Ag2ZnSnSe3Te (Cm)

This crystal was built from Ag2HgSnSe3Te (Cm) by replacing Hg by Zn.

Method
Structure relaxed by PBEsol in the program VASP. Relaxed separately: the hybrid HSE06 (VASP), the machine-learned potential MACE-MPA-0+D3(BJ) and the hybrid HSE12 (VASP).

Computing times, on virtual CPUs of a shared Intel Xeon server
Method | k-points | One run
PBEsol (VASP) | 5×5×4 | 3 min on 1 CPU
HSE12 (VASP) | 3×3×2 | 2.9 min on 8 CPUs
HSE06 (VASP) | 3×3×2 | 2.9 min on 8 CPUs
MACE-MPA-0+D3(BJ) | n/a | under 1 s on 1 CPU
One run is the wall time to compute the 8-atom cell from scratch, at fixed geometry with those k-points, plus any analysis of its bands, orbitals and charges, which differs between methods. Semilocal runs correct the energies, forces and stresses of HSE12 (VASP) and HSE06 (VASP) for a coarse k-mesh, and a single run's time leaves them out.

Spin-orbit coupling is left out of the properties listed below, though the crystal holds Te. HSE12 is a refit of the screened hybrid HSE06, with more exact exchange. The HSE06 k-mesh is coarse, which can put its gap about 0.1 eV off.

Structure
Monoclinic, Cm (No. 8), with a = 8.422 Å, b = 8.237 Å, c = 7.501 Å, β = 124.0°
Se 2a (0.849, 0, 0.722), 4b (0.370, 0.243, 0.244)
Ag 4b (0.499, 0.266, 0.002)
Sn 2a (0.984, 0, 0.487)
Te 2a (0.381, 0, 0.743)
Zn 2a (0.496, 0, 0.479)

Zn has 3 Se at 2.47 to 2.48 and 1 Te at 2.65 Å; Ag has 3 Se at 2.59 to 2.60 and 1 Te at 2.72 Å; Sn has 3 Se at 2.58 to 2.60 and 1 Te at 2.77 Å.

Properties
Band gap (eV): PBEsol gives 0.00, HSE06 gives 0.59, HSE12 gives 0.91
Formation energy (eV/atom): PBEsol gives −0.257, HSE06 gives −0.416, MACE-MPA-0+D3(BJ) gives −0.275
Volume per atom (Å³): PBEsol gives 26.95, HSE06 gives 27.93, MACE-MPA-0+D3(BJ) gives 27.25, HSE12 gives 27.78
Bulk modulus (GPa): PBEsol gives 53, MACE-MPA-0+D3(BJ) gives 48
Harmonic-mean electron mass (m_e): HSE06 gives 0.091
Harmonic-mean hole mass (m_e): HSE06 gives 0.22

It has no band gap in PBEsol.

Stability
At 0 K, PBEsol finds no imaginary vibration at the zone centre.